CdZn4Te5 (R-3m)

This crystal was built from SnZn4Te5 (R-3m; itself made from Pb4SnSe5 by substitution) by replacing Sn by Cd.

VASP relaxed the cell in r2SCAN, with PBE PAW potentials (Zn, Cd, Te), a 450 eV cutoff, Gaussian smearing of 0.1 eV. That geometry also served for the hybrid HSE06 (VASP). A copy was also relaxed with PBEsol (VASP).

Computing times, on virtual CPUs of a shared Intel Xeon server
Method | k-points | One run
r2SCAN (VASP) | 9×9×9 | 3 min on 16 CPUs
PBEsol (VASP) | 9×9×9 | 3.1 min on 4 CPUs
TASK (VASP) | 9×9×9 | 2.9 min on 12 CPUs
HSE06 (VASP) | 8×8×8 | 2.4 h on 16 CPUs
One run is the wall time to compute the 10-atom cell from scratch, at fixed geometry with those k-points, plus any analysis of its bands, orbitals and charges, which differs between methods. HSE06 (VASP) takes its exact exchange from every second k-point along each axis.

A machine-learned potential finds that this structure, once disturbed, distorts and gains at least 109 meV per atom. In a related crystal, the density of states at E_F still moved on a denser k-mesh. HSE06 tends to make a metal's bands too wide and its moments too large, so a GGA is often nearer to measurement. The density of states is a broadened average over interpolated bands, and can be 20% or more from the value at the Fermi level itself.

data_CdZn4Te5
_symmetry_space_group_name_H-M 'R-3m'
_symmetry_Int_Tables_number 166
_cell_length_a 4.09
_cell_length_b 4.09
_cell_length_c 50.522
_cell_angle_alpha 90
_cell_angle_beta 90
_cell_angle_gamma 120
loop_
_atom_site_label
_atom_site_fract_x
_atom_site_fract_y
_atom_site_fract_z
Zn1 0 0 0.4019
Zn2 0 0 0.1993
Cd1 0 0 0
Te1 0 0 0.2963
Te2 0 0 0.5
Te3 0 0 0.1016

At 0 K, the machine-learned potential PET-OMAD-S finds a vibration that is very soft or unstable.

Method | Formation energy (eV/atom) | Volume per atom (Å³) | Density of states at E_F (states/eV per atom)
r2SCAN | −0.253 | 24.39 | 0.41
HSE06 | n/a | n/a | 0.32
PBEsol | −0.176 | 23.51 | 0.42

It has no band gap in r2SCAN, and the states at the Fermi level are mainly Te p. It has none in HSE06 either.

A sample of this composition has been made, with a cell that fits F-43m (Katayama et al., 2003).